Computed properties of MnNi5Al (P4/mmm)

This crystal was derived from MnAu5Al (P4/mmm) by replacing Au by Ni.

Method
PBEsol: plane-wave DFT, gave the structure
HSE06: hybrid DFT, relaxed for itself
SevenNet-l3i5: machine-learned potential, relaxed for itself
r2SCAN: meta-GGA DFT, relaxed for itself

Computing times, on virtual CPUs of a shared AMD EPYC server
Method | k-points | One run
PBEsol | 6×6×6 | 95 s on 1 CPU
r2SCAN | 6×6×6 | 75 s on 1 CPU
HSE06 | 6×6×6 | 2 min on 16 CPUs
HSE12 | 6×6×6 | 3.3 min on 16 CPUs
SevenNet-l3i5 | n/a | 1.1 s on 1 CPU
PBEsol+DMFT (w2dynamics) | 12×12×6 | not given
One run is the wall time to compute the 14-atom cell from scratch, at fixed geometry with those k-points, plus any analysis of its bands, orbitals and charges, which differs between methods. DMFT's k-points and times are for primitive cells, which can have fewer atoms, and one run covers its bands and all the iterations of its loop.

The formation energy's elemental references include antiferromagnetic fcc Mn. HSE06 tends to make a metal's bands too wide and its moments too large, so a GGA is often nearer to measurement. The density of states is a broadened average over interpolated bands, and can be 20% or more from the value at the Fermi level itself. Bulk MnNi5Al was computed with one antiparallel order, which can lower its symmetry. At its relaxed geometry under PBEsol, the parallel order ends about 95 meV per magnetic atom lower, so the moment, gap and stability given are not the ground state's.

Structure
Tetragonal, P4/mmm (No. 123), with a = 3.484 Å, c = 6.784 Å
Al 1d (1/2, 1/2, 1/2)
Mn 1a (0, 0, 0)
Ni 1c (1/2, 1/2, 0), 4i (0, 1/2, 0.255)

Stability
At 0 K, PBEsol finds no imaginary vibration at the zone centre, though SevenNet-l3i5 finds it unstable, with imaginary vibration at the zone centre (down to 37i cm⁻¹).

Properties
Property | PBEsol | HSE06 | SevenNet-l3i5 | r2SCAN
Formation energy (eV/atom) | −0.051 | n/a | −0.161 | n/a
Spin moment per atom (μB) | 0.00 | 0.27 | n/a | 0.13
Volume per atom (Å³) | 11.76 | n/a | 11.97 | n/a
Bulk modulus (GPa) | 168 | n/a | 150 | n/a
Density of states within 0.4 eV of E_F (states/eV per atom) | 1.04 | 0.39 | n/a | 0.93
Shear modulus (GPa) | 65 | n/a | 59 | n/a

It has no band gap in PBEsol, and the states at the Fermi level are mainly Ni d and Mn d. It has none in HSE06 or HSE12 either. Dynamical mean-field theory (PBEsol+DMFT in w2dynamics; U = 6 eV and J = 0.76 eV on Mn d; U = 8.5 eV and J = 0.93 eV on Ni d) describes the paramagnet at 600 K. Such results depend on U and J. The paramagnet is a bad metal, in which d electrons of Mn scatter too strongly to form quasiparticles, so it has no mass enhancement. It has unscreened d moments of up to 3.1 μB.